Relaxed structures: Hf2TaCo9

Biaxial strain was applied to Hf2TaCo9 in the (0001) plane. Positive strain is tensile. Indices refer to the conventional cell of the ordered crystal (R-3m). The atoms and the rest of the lattice relaxed, so that the only stress is the imposed one.

Hf2TaCo9 (R-3m), +0.75% biaxial strain in the (0001) plane, relaxed in r2SCAN (VASP):
{"group": "R-3m", "cell": {"a": 4.714, "c": 23.106}, "sites": [["Co", "3b", 0, 0, 0.5], ["Co", "6c", 0, 0, 0.3339], ["Co", "18h", 0.0013, 0.5007, 0.9183], ["Hf", "6c", 0, 0, 0.137], ["Ta", "3a", 0, 0, 0]]}

Hf2TaCo9 (R-3m), +0.75% biaxial strain in the (0001) plane, relaxed in PBEsol (VASP):
{"group": "R-3m", "cell": {"a": 4.697, "c": 23.0}, "sites": [["Co", "3b", 0, 0, 0.5], ["Co", "6c", 0, 0, 0.3338], ["Co", "18h", 0.0014, 0.5007, 0.9182], ["Hf", "6c", 0, 0, 0.1373], ["Ta", "3a", 0, 0, 0]]}

Hf2TaCo9 (R-3m), +1.5% biaxial strain in the (0001) plane, relaxed in r2SCAN (VASP):
{"group": "R-3m", "cell": {"a": 4.749, "c": 22.977}, "sites": [["Co", "3b", 0, 0, 0.5], ["Co", "6c", 0, 0, 0.3339], ["Co", "18h", 0.0014, 0.5007, 0.9182], ["Hf", "6c", 0, 0, 0.137], ["Ta", "3a", 0, 0, 0]]}

Hf2TaCo9 (R-3m), +1.5% biaxial strain in the (0001) plane, relaxed in PBEsol (VASP):
{"group": "R-3m", "cell": {"a": 4.732, "c": 22.873}, "sites": [["Co", "3b", 0, 0, 0.5], ["Co", "6c", 0, 0, 0.3338], ["Co", "18h", 0.0014, 0.5007, 0.9181], ["Hf", "6c", 0, 0, 0.1373], ["Ta", "3a", 0, 0, 0]]}

Hf2TaCo9 (R-3m), +2.25% biaxial strain in the (0001) plane, relaxed in r2SCAN (VASP):
{"group": "R-3m", "cell": {"a": 4.785, "c": 22.85}, "sites": [["Co", "3b", 0, 0, 0.5], ["Co", "6c", 0, 0, 0.3338], ["Co", "18h", 0.0014, 0.5007, 0.9182], ["Hf", "6c", 0, 0, 0.137], ["Ta", "3a", 0, 0, 0]]}

Hf2TaCo9 (R-3m), +2.25% biaxial strain in the (0001) plane, relaxed in PBEsol (VASP):
{"group": "R-3m", "cell": {"a": 4.767, "c": 22.748}, "sites": [["Co", "3b", 0, 0, 0.5], ["Co", "6c", 0, 0, 0.3338], ["Co", "18h", 0.0016, 0.5008, 0.918], ["Hf", "6c", 0, 0, 0.1373], ["Ta", "3a", 0, 0, 0]]}

Hf2TaCo9 (R-3m), +2.25% biaxial strain in the (0001) plane, other dimensions held, relaxed in r2SCAN (VASP):
{"group": "R-3m", "cell": {"a": 4.785, "c": 23.238}, "sites": [["Co", "3b", 0, 0, 0.5], ["Co", "6c", 0, 0, 0.3338], ["Co", "18h", 0.001, 0.5005, 0.9184], ["Hf", "6c", 0, 0, 0.1366], ["Ta", "3a", 0, 0, 0]]}

Hf2TaCo9 (R-3m), +2.25% biaxial strain in the (0001) plane, other dimensions held, relaxed in PBEsol (VASP):
{"group": "R-3m", "cell": {"a": 4.767, "c": 23.125}, "sites": [["Co", "3b", 0, 0, 0.5], ["Co", "6c", 0, 0, 0.3338], ["Co", "18h", 0.0011, 0.5006, 0.9182], ["Hf", "6c", 0, 0, 0.137], ["Ta", "3a", 0, 0, 0]]}
